Relaxed structures: Pb2Sn8Se5Te5

In Pb2Sn8Se5Te5, one Te atom in 10 (site 2 of 5) was replaced by As or Sb. All runs used one cell of 40 atoms, in which the atoms and the lattice relaxed.

Pb2Sn8Se5Te5 (P1), relaxed in PBEsol (our DFT code):
40
Lattice="-0.0034 8.6893 0.0012 -1.1912 0.0017 8.6476 15.4833 -2.1784 -0.0351" pbc="T T T"
Se 3.019 0 0.511
Se 3.017 4.345 0.512
Sn 5.965 -0.002 0.845
Sn 5.963 4.343 0.846
Te 9.098 -0.005 1.312
Te 9.096 4.34 1.313
Sn 12.264 -0.008 1.569
Sn 12.262 4.337 1.57
Se 15.167 -0.004 2.115
Se 15.165 4.341 2.116
Sn 2.641 2.171 2.451
Sn 2.639 6.516 2.452
Te 5.71 2.173 3.053
Te 5.708 6.518 3.054
Sn 8.803 2.167 3.438
Sn 8.801 6.512 3.439
Te 11.845 2.167 3.89
Te 11.843 6.512 3.891
Pb -0.495 0 4.276
Pb -0.497 4.344 4.277
Se 2.482 0.002 4.854
Se 2.48 4.346 4.855
Sn 5.377 0 5.179
Sn 5.375 4.345 5.18
Te 8.522 -0.004 5.639
Te 8.52 4.341 5.639
Sn 11.65 -0.003 6.1
Sn 11.648 4.342 6.101
Se -0.884 2.176 6.483
Se -0.886 6.52 6.483
Sn 2.078 2.173 6.795
Sn 2.076 6.518 6.796
Te 5.183 2.175 7.386
Te 5.181 6.519 7.387
Sn 8.313 2.168 7.775
Sn 8.311 6.513 7.776
Se 11.254 2.167 8.226
Se 11.252 6.512 8.227
Pb -1.163 0 8.589
Pb -1.164 4.345 8.59

As substituting for Te (site 2 of 5) in Pb2Sn8Se5Te5 (P1), 1 in 10, relaxed in PBEsol (our DFT code):
40
Lattice="-0.0033 8.6983 -0.0023 -1.173 -0.0019 8.5272 15.434 -2.1804 -0.0082" pbc="T T T"
Se 3.012 -0.019 0.452
Se 3.008 4.319 0.502
Sn 5.945 -0.005 0.847
Sn 6.069 4.343 0.873
Te 9.063 -0.01 1.294
Te 9.084 4.343 1.3
Sn 12.215 0.004 1.586
Sn 12.177 4.347 1.578
Se 15.101 -0.004 2.104
Se 15.102 4.345 2.108
Sn 2.638 2.221 2.466
Sn 2.623 6.516 2.47
Te 5.678 2.156 3.005
Te 5.677 6.519 3
Sn 8.773 2.088 3.498
Sn 8.784 6.613 3.507
Te 11.8 2.174 3.83
Te 11.805 6.514 3.834
Pb -0.434 0.01 4.261
Pb -0.499 4.347 4.254
Se 2.484 4.327 4.729
Se 2.511 -0.029 4.776
Sn 5.37 4.342 5.117
Sn 5.714 -0.007 5.178
As 8.543 -0.004 5.562
Te 8.494 4.339 5.562
Sn 11.442 -0.001 6.029
Sn 11.604 4.356 6.054
Se 14.509 -0.007 6.375
Se 14.537 4.345 6.374
Sn 2.048 2.141 6.726
Sn 2.086 6.59 6.721
Te 5.144 2.161 7.265
Te 5.149 6.513 7.268
Sn 8.3 2.065 7.591
Sn 8.299 6.634 7.58
Se 11.2 2.161 8.106
Se 11.204 6.522 8.099
Pb -1.156 0.01 8.491
Pb -1.118 4.345 8.495

As substituting for Te (site 2 of 5) in Pb2Sn8Se5Te5 (P1), 1 in 10, relaxed in BEEF-vdW (VASP):
40
Lattice="0.1329 9.1132 0.0124 -1.254 -0.0059 8.8097 16.0855 -2.0427 -0.0644" pbc="T T T"
Pb 0.149 4.71 0.039
Se 3.064 -0.214 0.394
Se 3.077 4.646 0.667
Sn 6.337 0.12 0.844
Sn 6.507 4.648 0.855
Te 9.387 0.012 1.277
Te 9.49 4.524 1.28
Sn 12.833 0.319 1.644
Sn 12.859 4.891 1.623
Se 15.674 0.188 2.125
Se 15.701 4.729 2.142
Sn 2.929 6.92 2.436
Sn 2.843 2.58 2.62
Te 5.93 2.27 3.042
Te 5.975 6.82 3.037
Sn 9.229 2.427 3.508
Sn 9.309 7.171 3.676
Te 12.324 2.337 3.916
Te 12.379 6.893 3.938
Pb -0.474 4.719 4.427
Pb -0.504 0.191 4.459
Se 2.554 4.335 4.822
Se 2.443 0.091 5.061
Sn 6.064 0.083 5.307
Sn 5.776 4.673 5.258
As 8.854 0.025 5.698
Te 8.835 4.569 5.694
Sn 12.066 0.312 6.205
Sn 12.256 4.879 6.242
Se 14.987 0.174 6.553
Se 15.122 4.739 6.553
Sn 2.28 2.332 6.831
Sn 2.316 7.155 7.015
Te 5.334 2.254 7.436
Te 5.414 6.84 7.45
Sn 8.815 7.168 7.74
Sn 8.774 2.374 7.872
Se 11.676 2.279 8.338
Se 11.787 6.855 8.321
Pb -1.217 0.143 8.798

As substituting for Te (site 2 of 5) in Pb2Sn8Se5Te5 (P1), 1 in 10, relaxed in r2SCAN (our DFT code):
40
Lattice="0.1051 8.9334 0.0191 -1.225 0.0044 8.6786 15.7501 -2.0469 -0.0605" pbc="T T T"
Pb 0.117 4.603 0.043
Se 3.023 -0.257 0.385
Se 3.007 4.557 0.716
Sn 6.216 0.078 0.835
Sn 6.367 4.53 0.853
Te 9.204 0 1.262
Te 9.289 4.429 1.266
Sn 12.542 0.285 1.615
Sn 12.552 4.743 1.596
Se 15.329 0.17 2.09
Se 15.347 4.596 2.099
Sn 2.835 6.767 2.415
Sn 2.768 2.506 2.591
Te 5.821 2.225 3
Te 5.858 6.683 3.004
Sn 9.01 2.355 3.461
Sn 9.071 7.01 3.622
Te 12.057 2.278 3.866
Te 12.103 6.738 3.866
Pb -0.495 0.181 4.396
Pb -0.477 4.618 4.364
Se 2.522 4.206 4.75
Se 2.42 0.098 5.043
Sn 5.939 0.063 5.231
Sn 5.652 4.548 5.186
As 8.675 0.02 5.612
Te 8.658 4.474 5.61
Sn 11.773 0.261 6.109
Sn 11.967 4.763 6.152
Se 14.669 0.138 6.442
Se 14.785 4.638 6.455
Sn 2.222 2.277 6.747
Sn 2.243 6.999 6.922
Te 5.257 2.212 7.335
Te 5.316 6.707 7.347
Sn 8.574 7.012 7.629
Sn 8.545 2.308 7.741
Se 11.422 2.215 8.196
Se 11.514 6.707 8.21
Pb -1.197 0.142 8.662

As substituting for Te (site 2 of 5) in Pb2Sn8Se5Te5 (P1), 1 in 10, relaxed in HSE06 (our DFT code):
40
Lattice="0.0367 8.796 0.0074 -1.2797 0.0023 8.7249 15.7698 -2.1339 -0.1564" pbc="T T T"
Se 3.031 -0.234 0.365
Se 2.971 4.445 0.675
Sn 6.198 0.029 0.819
Sn 6.317 4.423 0.835
Te 9.191 0.007 1.259
Te 9.23 4.406 1.293
Sn 12.52 4.462 1.408
Sn 12.53 0.162 1.505
Se 15.317 0.092 2.032
Se 15.322 4.429 1.992
Sn 2.747 6.612 2.382
Sn 2.729 2.421 2.598
Te 5.776 2.202 3.031
Te 5.774 6.592 3.026
Sn 8.978 2.218 3.428
Sn 8.992 6.702 3.47
Te 12.008 2.214 3.819
Te 12.008 6.625 3.847
Pb -0.524 4.423 4.317
Pb -0.517 0.057 4.388
Se 2.472 4.16 4.746
Se 2.393 0.052 5.034
Sn 5.902 0.023 5.239
Sn 5.566 4.429 5.189
As 8.651 0.016 5.62
Te 8.585 4.405 5.626
Sn 11.77 0.054 5.953
Sn 11.885 4.548 6.06
Se 14.668 0.034 6.358
Se 14.711 4.488 6.402
Sn 2.153 2.196 6.748
Sn 2.15 6.839 6.952
Te 5.191 2.186 7.384
Te 5.211 6.612 7.396
Sn 8.489 2.084 7.625
Sn 8.516 6.811 7.611
Se 11.349 2.229 8.244
Se 11.395 6.58 8.186
Pb -1.231 0.028 8.649
Pb -1.204 4.434 8.723

Sb substituting for Te (site 2 of 5) in Pb2Sn8Se5Te5 (P1), 1 in 10, relaxed in PBEsol (our DFT code):
40
Lattice="-0.0057 8.7547 -0.0038 -1.1866 -0.003 8.5175 15.4668 -2.1988 -0.0274" pbc="T T T"
Se 3.023 -0.01 0.455
Se 3.027 4.345 0.485
Sn 5.951 -0.004 0.828
Sn 6.02 4.369 0.843
Te 9.085 -0.011 1.282
Te 9.097 4.366 1.284
Sn 12.24 0.002 1.569
Sn 12.225 4.373 1.574
Se 15.142 -0.006 2.084
Se 15.139 4.364 2.086
Sn 2.639 2.22 2.45
Sn 2.629 6.564 2.471
Te 5.699 2.174 2.987
Te 5.694 6.557 2.984
Sn 8.791 2.142 3.43
Sn 8.798 6.6 3.432
Te 11.824 2.179 3.817
Te 11.823 6.551 3.814
Pb -0.461 0.008 4.244
Pb -0.503 4.38 4.24
Se 2.486 4.365 4.725
Se 2.492 -0.037 4.754
Sn 5.546 -0.008 5.129
Sn 5.372 4.37 5.096
Sb 8.539 -0.011 5.542
Te 8.507 4.366 5.543
Sn 11.544 -0.002 6.027
Sn 11.622 4.381 6.032
Se 14.565 4.369 6.349
Se -0.875 2.185 6.384
Sn 2.046 2.169 6.727
Sn 2.073 6.608 6.706
Te 5.167 2.178 7.254
Te 5.157 6.553 7.251
Sn 8.29 2.139 7.638
Sn 8.3 6.604 7.632
Se 11.226 2.172 8.086
Se 11.222 6.551 8.084
Pb -1.166 0.007 8.48
Pb -1.148 4.375 8.478

Sb substituting for Te (site 2 of 5) in Pb2Sn8Se5Te5 (P1), 1 in 10, relaxed in BEEF-vdW (VASP):
40
Lattice="-0.0087 8.8708 0.013 -1.4114 0.0137 9.0549 16.1959 -2.233 -0.3402" pbc="T T T"
Se 3.033 -0.003 0.55
Se 3.02 4.435 0.577
Sn 6.359 -0.009 0.718
Sn 6.407 4.421 0.73
Te 9.392 0.007 1.257
Sn 12.886 -0.01 1.348
Te 9.417 4.442 1.264
Sn 12.867 4.421 1.349
Se 15.695 -0.004 1.964
Se 15.688 4.425 1.977
Sn 2.806 2.202 2.425
Sn 2.788 6.642 2.433
Te 5.83 2.216 3.099
Te 5.814 6.653 3.12
Sn 9.196 2.188 3.431
Sn 9.187 6.675 3.441
Te 12.257 2.232 3.924
Te 12.236 6.661 3.927
Pb -0.561 -0.008 4.421
Pb -0.572 4.425 4.403
Se 2.363 0.005 5.095
Se 2.389 4.438 5.097
Sn 5.801 -0.006 5.285
Sn 5.616 4.431 5.266
Sb 8.799 0.01 5.758
Te 8.703 4.449 5.804
Sn 12.086 -0.003 6.046
Sn 12.155 4.437 6.068
Se 15.035 -0.001 6.506
Se 15.013 4.44 6.51
Sn 2.114 2.197 6.956
Sn 2.142 6.659 6.96
Te 5.175 2.22 7.64
Te 5.175 6.664 7.63
Sn 8.655 2.167 7.888
Sn 8.667 6.709 7.898
Se 11.544 2.232 8.491
Se 11.547 6.677 8.5
Pb -1.303 0.012 8.91
Pb -1.308 4.425 8.932

Sb substituting for Te (site 2 of 5) in Pb2Sn8Se5Te5 (P1), 1 in 10, relaxed in r2SCAN (our DFT code):
40
Lattice="-0.0062 8.7195 0.0125 -1.3406 0.0129 8.8794 15.832 -2.1909 -0.2616" pbc="T T T"
Se 2.994 -0.002 0.561
Se 2.975 4.356 0.6
Sn 6.201 -0.006 0.756
Sn 6.257 4.35 0.772
Te 9.207 0.007 1.267
Te 9.228 4.368 1.277
Sn 12.581 -0.006 1.37
Sn 12.563 4.343 1.368
Se 15.361 0.001 1.97
Se 15.357 4.354 1.98
Sn 2.736 2.17 2.406
Sn 2.72 6.53 2.411
Te 5.726 2.178 3.07
Te 5.715 6.538 3.081
Sn 8.979 2.155 3.408
Sn 8.973 6.563 3.419
Te 12.017 2.198 3.885
Te 11.995 6.55 3.892
Pb -0.535 -0.008 4.348
Pb -0.549 4.351 4.326
Se 2.361 0.002 5.037
Se 2.398 4.361 5.027
Sn 5.686 -0.001 5.233
Sn 5.489 4.357 5.212
Sb 8.643 0.013 5.685
Te 8.558 4.374 5.721
Sn 11.816 -0.006 5.976
Sn 11.894 4.362 6.002
Se 14.762 0.003 6.425
Se 14.723 4.368 6.428
Sn 2.082 2.159 6.853
Sn 2.117 6.551 6.857
Te 5.127 2.182 7.518
Te 5.119 6.551 7.516
Sn 8.455 2.134 7.776
Sn 8.474 6.597 7.784
Se 11.334 2.199 8.374
Se 11.341 6.568 8.376
Pb -1.255 0.014 8.744
Pb -1.258 4.349 8.764

Sb substituting for Te (site 2 of 5) in Pb2Sn8Se5Te5 (P1), 1 in 10, relaxed in HSE06 (our DFT code):
40
Lattice="-0.0012 8.7478 0.0003 -1.2943 0.0004 8.7903 15.7903 -2.1891 -0.1798" pbc="T T T"
Se 2.987 0.004 0.557
Se 2.975 4.366 0.591
Sn 6.176 0.003 0.782
Sn 6.256 4.372 0.779
Te 9.194 -0.005 1.281
Te 9.217 4.372 1.281
Sn 12.54 0.012 1.443
Sn 12.535 4.361 1.429
Se 15.347 0.002 2.015
Se 15.343 4.367 2.008
Sn 2.742 2.196 2.411
Sn 2.726 6.555 2.412
Te 5.755 2.185 3.034
Te 5.744 6.553 3.036
Sn 8.977 2.156 3.438
Sn 8.964 6.591 3.449
Te 11.996 2.189 3.882
Te 11.978 6.555 3.894
Pb -0.516 0.003 4.349
Pb -0.526 4.377 4.323
Se 2.387 -0.01 4.988
Se 2.416 4.378 4.968
Sn 5.699 0.001 5.199
Sn 5.515 4.373 5.192
Sb 8.643 -0.001 5.656
Te 8.564 4.37 5.677
Sn 11.797 -0.011 6.002
Sn 11.887 4.381 6.031
Se 14.776 -0.004 6.414
Se 14.717 4.375 6.418
Sn 2.104 2.168 6.807
Sn 2.153 6.582 6.804
Te 5.179 2.176 7.439
Te 5.165 6.562 7.433
Sn 8.454 2.139 7.77
Sn 8.492 6.609 7.761
Se 11.332 2.186 8.331
Se 11.337 6.559 8.309
Pb -1.213 0.018 8.697
Pb -1.213 4.365 8.714
